Relaxed structures: ZnIn2SnN4

Shear strain was applied to ZnIn2SnN4 between [100] and [001]. The strain is the decrease of the right angle between them, in hundredths of a radian. Only the atoms relaxed in the strained cells.

ZnIn2SnN4 (I-4), relaxed in N12 (VASP):
{"group": "I-4", "cell": {"a": 4.868, "c": 9.704}, "sites": [["In", "2b", 0, 0, 0.5], ["In", "2d", 0, 0.5, 0.75], ["N", "8g", 0.234, 0.2506, 0.1257], ["Sn", "2a", 0, 0, 0], ["Zn", "2c", 0, 0.5, 0.25]]}

ZnIn2SnN4 (I-4), relaxed in r2SCAN+rVV10 (our DFT code):
{"group": "I-4", "cell": {"a": 4.873, "c": 9.698}, "sites": [["In", "2b", 0, 0, 0.5], ["In", "2d", 0, 0.5, 0.75], ["N", "8g", 0.233, 0.2515, 0.1261], ["Sn", "2a", 0, 0, 0], ["Zn", "2c", 0, 0.5, 0.25]]}

ZnIn2SnN4 (I-4), relaxed in PBEsol+D3(BJ) (SIESTA):
{"group": "I-4", "cell": {"a": 4.881, "c": 9.7}, "sites": [["In", "2b", 0, 0, 0.5], ["In", "2d", 0, 0.5, 0.75], ["N", "8g", 0.2322, 0.2545, 0.1275], ["Sn", "2a", 0, 0, 0], ["Zn", "2c", 0, 0.5, 0.25]]}

ZnIn2SnN4 (I-4), +2.25% shear strain between [100] and [001], relaxed in r2SCAN (our DFT code):
8
Lattice="-2.3883 4.8367 -2.443 2.4977 4.8917 2.443 2.3883 -4.8367 -2.443" pbc="T T T"
Zn 0.029 2.432 -2.45
N -1.174 3.622 -1.294
N 1.152 1.238 -1.217
N 1.371 6.103 -1.206
N 3.647 -1.181 -1.129
Sn 0.002 0 -0.009
In 2.468 2.46 -0.01
In 0.053 4.864 -0.012

ZnIn2SnN4 (I-4), +2.25% shear strain between [100] and [001], relaxed in PBEsol (our DFT code):
8
Lattice="-2.3827 4.8257 -2.4373 2.4919 4.8805 2.4373 2.3827 -4.8257 -2.4373" pbc="T T T"
Zn 0.029 2.426 -2.445
N -1.165 3.608 -1.291
N 1.149 1.241 -1.221
N 1.369 6.096 -1.197
N 3.631 -1.184 -1.125
Sn 0.002 0 -0.01
In 2.462 2.454 -0.01
In 0.053 4.853 -0.013

ZnIn2SnN4 (I-4), +2.25% shear strain between [100] and [001], relaxed in r2SCAN+rVV10 (our DFT code):
8
Lattice="-2.3819 4.8217 -2.4365 2.491 4.8765 2.4365 2.3819 -4.8217 -2.4365" pbc="T T T"
Zn 0.029 2.424 -2.445
N -1.169 3.609 -1.291
N 1.148 1.236 -1.215
N 1.369 6.086 -1.201
N 3.635 -1.179 -1.125
Sn 0.002 0 -0.009
In 2.461 2.452 -0.011
In 0.053 4.849 -0.013

ZnIn2SnN4 (I-4), +2.25% shear strain between [100] and [001], relaxed in HSE06 (our DFT code):
8
Lattice="-2.3835 4.8341 -2.4381 2.4927 4.889 2.4381 2.3835 -4.8341 -2.4381" pbc="T T T"
Zn 0.029 2.431 -2.445
N -1.18 3.629 -1.284
N 1.157 1.229 -1.206
N 1.36 6.092 -1.213
N 3.649 -1.171 -1.135
Sn 0.002 0 -0.009
In 2.463 2.458 -0.01
In 0.053 4.862 -0.012

ZnIn2SnN4 (I-4), +2.25% shear strain between [100] and [001], relaxed in PBEsol+D3(BJ) (SIESTA):
8
Lattice="-2.3859 4.8229 -2.4406 2.4953 4.8777 2.4406 2.3859 -4.8229 -2.4406" pbc="T T T"
Zn 0.029 2.425 -2.45
N -1.157 3.597 -1.296
N 1.147 1.25 -1.232
N 1.375 6.101 -1.188
N 3.626 -1.193 -1.122
Sn 0.002 0 -0.01
In 2.465 2.453 -0.011
In 0.053 4.85 -0.013

ZnIn2SnN4 (I-4), +4.5% shear strain between [100] and [001], relaxed in r2SCAN (our DFT code):
8
Lattice="-2.3335 4.8092 -2.443 2.5524 4.9191 2.443 2.3335 -4.8092 -2.443" pbc="T T T"
Zn 0.057 2.431 -2.458
N -1.131 3.605 -1.284
N 1.165 1.251 -1.207
N 1.439 6.118 -1.197
N 3.634 -1.136 -1.119
Sn 0.004 0 -0.019
In 2.493 2.487 -0.021
In 0.105 4.865 -0.025

ZnIn2SnN4 (I-4), +4.5% shear strain between [100] and [001], relaxed in PBEsol (our DFT code):
8
Lattice="-2.3281 4.7983 -2.4373 2.5465 4.908 2.4373 2.3281 -4.7983 -2.4373" pbc="T T T"
Zn 0.058 2.426 -2.453
N -1.123 3.591 -1.281
N 1.162 1.254 -1.21
N 1.437 6.11 -1.187
N 3.618 -1.14 -1.115
Sn 0.004 0 -0.019
In 2.487 2.482 -0.021
In 0.105 4.854 -0.025

ZnIn2SnN4 (I-4), +4.5% shear strain between [100] and [001], relaxed in r2SCAN+rVV10 (our DFT code):
8
Lattice="-2.3273 4.7943 -2.4365 2.5456 4.9039 2.4365 2.3273 -4.7943 -2.4365" pbc="T T T"
Zn 0.058 2.424 -2.453
N -1.127 3.593 -1.28
N 1.161 1.249 -1.205
N 1.436 6.1 -1.191
N 3.622 -1.134 -1.115
Sn 0.004 0 -0.019
In 2.486 2.48 -0.021
In 0.105 4.85 -0.025

ZnIn2SnN4 (I-4), +4.5% shear strain between [100] and [001], relaxed in HSE06 (our DFT code):
8
Lattice="-2.3289 4.8066 -2.4381 2.5474 4.9165 2.4381 2.3289 -4.8066 -2.4381" pbc="T T T"
Zn 0.057 2.43 -2.45
N -1.138 3.612 -1.274
N 1.17 1.242 -1.196
N 1.427 6.105 -1.205
N 3.638 -1.126 -1.126
Sn 0.004 0 -0.018
In 2.489 2.486 -0.021
In 0.105 4.862 -0.024

ZnIn2SnN4 (I-4), +4.5% shear strain between [100] and [001], relaxed in PBEsol+D3(BJ) (SIESTA):
8
Lattice="-2.3312 4.7955 -2.4406 2.5499 4.9051 2.4406 2.3312 -4.7955 -2.4406" pbc="T T T"
Zn 0.058 2.425 -2.46
N -1.114 3.58 -1.285
N 1.16 1.263 -1.221
N 1.443 6.116 -1.178
N 3.613 -1.149 -1.111
Sn 0.004 0 -0.019
In 2.49 2.48 -0.022
In 0.106 4.851 -0.026

ZnIn2SnN4 (I-4), +6.75% shear strain between [100] and [001], relaxed in r2SCAN (our DFT code):
8
Lattice="-2.2788 4.7817 -2.443 2.6072 4.9466 2.443 2.2788 -4.7817 -2.443" pbc="T T T"
Zn 0.086 2.431 -2.465
N -1.089 3.589 -1.273
N 1.178 1.264 -1.197
N 1.506 6.132 -1.188
N 3.622 -1.091 -1.11
Sn 0.006 -0.001 -0.028
In 2.518 2.515 -0.031
In 0.158 4.865 -0.037

ZnIn2SnN4 (I-4), +6.75% shear strain between [100] and [001], relaxed in PBEsol (our DFT code):
8
Lattice="-2.2735 4.7709 -2.4373 2.6011 4.9354 2.4373 2.2735 -4.7709 -2.4373" pbc="T T T"
Zn 0.086 2.425 -2.461
N -1.081 3.575 -1.271
N 1.175 1.267 -1.2
N 1.505 6.124 -1.178
N 3.605 -1.095 -1.105
Sn 0.006 -0.001 -0.029
In 2.512 2.51 -0.031
In 0.158 4.854 -0.038

ZnIn2SnN4 (I-4), +6.75% shear strain between [100] and [001], relaxed in N12 (VASP):
8
Lattice="-2.2703 4.7695 -2.4338 2.5974 4.9339 2.4338 2.2703 -4.7695 -2.4338" pbc="T T T"
Zn 0.086 2.424 -2.453
N -1.088 3.582 -1.266
N 1.178 1.258 -1.191
N 1.496 6.114 -1.187
N 3.61 -1.087 -1.111
Sn 0.005 -0.001 -0.027
In 2.509 2.509 -0.031
In 0.158 4.853 -0.036

ZnIn2SnN4 (I-4), +6.75% shear strain between [100] and [001], relaxed in r2SCAN+rVV10 (our DFT code):
8
Lattice="-2.2727 4.7669 -2.4365 2.6002 4.9313 2.4365 2.2727 -4.7669 -2.4365" pbc="T T T"
Zn 0.086 2.423 -2.461
N -1.084 3.576 -1.27
N 1.174 1.262 -1.195
N 1.503 6.115 -1.182
N 3.61 -1.089 -1.105
Sn 0.006 -0.001 -0.028
In 2.511 2.507 -0.032
In 0.158 4.85 -0.038

ZnIn2SnN4 (I-4), +6.75% shear strain between [100] and [001], relaxed in HSE06 (our DFT code):
8
Lattice="-2.2743 4.7792 -2.4381 2.602 4.944 2.4381 2.2743 -4.7792 -2.4381" pbc="T T T"
Zn 0.085 2.429 -2.455
N -1.096 3.596 -1.264
N 1.183 1.254 -1.186
N 1.493 6.118 -1.197
N 3.627 -1.08 -1.118
Sn 0.007 -0.001 -0.027
In 2.514 2.514 -0.031
In 0.157 4.863 -0.035

ZnIn2SnN4 (I-4), +6.75% shear strain between [100] and [001], relaxed in PBEsol+D3(BJ) (SIESTA):
8
Lattice="-2.2766 4.7681 -2.4406 2.6046 4.9325 2.4406 2.2766 -4.7681 -2.4406" pbc="T T T"
Zn 0.086 2.424 -2.469
N -1.072 3.563 -1.274
N 1.173 1.276 -1.21
N 1.511 6.13 -1.168
N 3.599 -1.104 -1.1
Sn 0.006 -0.001 -0.029
In 2.515 2.508 -0.032
In 0.159 4.852 -0.039
